Relaxed structures: IrO2

Hydrostatic pressure was applied to IrO2. The atoms and the lattice relaxed at each pressure.

IrO2 (Pa-3), relaxed in PBEsol (Quantum ESPRESSO):
{"group": "Pa-3", "cell": {"a": 4.869}, "sites": [["Ir", "4a", 0, 0, 0], ["O", "8c", 0.1504, 0.6504, 0.8496]]}

IrO2 (Pa-3), relaxed in MS-PBEl (VASP):
{"group": "Pa-3", "cell": {"a": 4.903}, "sites": [["Ir", "4a", 0, 0, 0], ["O", "8c", 0.1512, 0.6512, 0.8488]]}

IrO2 (Pa-3), relaxed in rSCAN (VASP):
{"group": "Pa-3", "cell": {"a": 4.895}, "sites": [["Ir", "4a", 0, 0, 0], ["O", "8c", 0.1507, 0.6507, 0.8493]]}

IrO2 (Pa-3), at 5 GPa, relaxed in r2SCAN (VASP):
{"group": "Pa-3", "cell": {"a": 4.878}, "sites": [["Ir", "4a", 0, 0, 0], ["O", "8c", 0.1502, 0.6502, 0.8498]]}

IrO2 (Pa-3), at 5 GPa, relaxed in PBEsol (Quantum ESPRESSO):
{"group": "Pa-3", "cell": {"a": 4.845}, "sites": [["Ir", "4a", 0, 0, 0], ["O", "8c", 0.1498, 0.6498, 0.8502]]}

IrO2 (Pa-3), at 5 GPa, relaxed in MS-PBEl (VASP):
{"group": "Pa-3", "cell": {"a": 4.878}, "sites": [["Ir", "4a", 0, 0, 0], ["O", "8c", 0.1506, 0.6506, 0.8494]]}

IrO2 (Pa-3), at 10 GPa, relaxed in r2SCAN (VASP):
{"group": "Pa-3", "cell": {"a": 4.855}, "sites": [["Ir", "4a", 0, 0, 0], ["O", "8c", 0.1494, 0.6494, 0.8506]]}

IrO2 (Pa-3), at 10 GPa, relaxed in PBEsol (Quantum ESPRESSO):
{"group": "Pa-3", "cell": {"a": 4.822}, "sites": [["Ir", "4a", 0, 0, 0], ["O", "8c", 0.1491, 0.6491, 0.8509]]}

IrO2 (Pa-3), at 10 GPa, relaxed in MS-PBEl (VASP):
{"group": "Pa-3", "cell": {"a": 4.855}, "sites": [["Ir", "4a", 0, 0, 0], ["O", "8c", 0.1499, 0.6499, 0.8501]]}

IrO2 (Pa-3), at 20 GPa, relaxed in r2SCAN (VASP):
{"group": "Pa-3", "cell": {"a": 4.814}, "sites": [["Ir", "4a", 0, 0, 0], ["O", "8c", 0.1483, 0.6483, 0.8517]]}

IrO2 (Pa-3), at 20 GPa, relaxed in PBEsol (Quantum ESPRESSO):
{"group": "Pa-3", "cell": {"a": 4.782}, "sites": [["Ir", "4a", 0, 0, 0], ["O", "8c", 0.1479, 0.6479, 0.8521]]}

IrO2 (Pa-3), at 20 GPa, relaxed in MS-PBEl (VASP):
{"group": "Pa-3", "cell": {"a": 4.812}, "sites": [["Ir", "4a", 0, 0, 0], ["O", "8c", 0.1488, 0.6488, 0.8512]]}

IrO2 (Pa-3), at 20 GPa, relaxed in rSCAN (VASP):
{"group": "Pa-3", "cell": {"a": 4.808}, "sites": [["Ir", "4a", 0, 0, 0], ["O", "8c", 0.1483, 0.6483, 0.8517]]}
